Relaxed structures: TlSnBr3

In TlSnBr3, one Tl atom in 6 was replaced by Mg or Cd. All runs used one cell of 30 atoms, in which the atoms and the lattice relaxed.

TlSnBr3 (R3c), relaxed in PBEsol (GPAW):
{"group": "R3c", "cell": {"a": 7.928, "c": 19.875}, "sites": [["Br", "18b", 0.0218, 0.4124, 0.0452], ["Sn", "6a", 0, 0, 0.2897], ["Tl", "6a", 0, 0, 0.4988]]}

Mg substituting for Tl in TlSnBr3 (R3c), 1 in 6, spin-polarized, relaxed in PBEsol (GPAW):
30
Lattice="-3.8202 6.6167 0 3.8202 6.6167 0 0 0 -20.8115" pbc="T T T"
Br -1.537 6.69 -19.912
Br 2.615 8.557 -19.912
Br -1.078 11.22 -19.912
Sn 0 8.822 -18.231
Tl 0 4.411 -17.836
Br 1.263 6.969 -16.451
Br -2.237 8.655 -16.451
Br 0.974 10.843 -16.451
Sn 0 0 -14.861
Tl 0 8.822 -14.026
Br -0.675 2.142 -13.05
Br 2.303 4.961 -13.05
Br -1.627 6.131 -13.05
Sn 0 4.411 -11.324
Tl 0 0 -10.646
Br 1.529 2.694 -9.477
Br -2.251 3.945 -9.477
Br 0.722 6.594 -9.477
Sn 0 8.822 -7.799
Tl 0 4.411 -7.144
Br -1.494 7.076 -5.849
Br 2.259 8.402 -5.849
Br -0.766 10.989 -5.849
Sn 0 0 -4.293
Tl 0 8.822 -3.492
Br 0.777 2.063 -2.134
Br -2.422 4.912 -2.134
Br 1.645 6.258 -2.134
Mg 0 0 -0.49
Sn 0 4.411 -0.471

Cd substituting for Tl in TlSnBr3 (R3c), 1 in 6, relaxed in PBEsol (GPAW):
30
Lattice="-3.8289 6.6318 0 3.8289 6.6318 0 0 0 -20.9307" pbc="T T T"
Br -1.145 2.162 -19.954
Br 2.529 4.56 -19.954
Br -1.384 6.542 -19.954
Sn 0 8.842 -18.356
Tl 0 4.421 -17.696
Br 1.386 7.09 -16.543
Br -2.211 8.518 -16.543
Br 0.825 10.919 -16.543
Sn 0 0 -14.886
Tl 0 8.842 -14.115
Br -0.695 2.157 -13.079
Br 2.309 4.952 -13.079
Br -1.614 6.155 -13.079
Sn 0 4.421 -11.382
Tl 0 0 -10.683
Br 1.532 2.702 -9.525
Br -2.255 3.955 -9.525
Br 0.723 6.607 -9.525
Sn 0 8.842 -7.857
Tl 0 4.421 -7.18
Br -1.505 7.086 -5.931
Br 2.274 8.417 -5.931
Br -0.768 11.024 -5.931
Sn 0 0 -4.345
Tl 0 8.842 -3.605
Br 0.819 2.078 -2.256
Br -2.439 4.883 -2.256
Br 1.62 6.302 -2.256
Sn 0 4.421 -0.65
Cd 0 0 -0.396
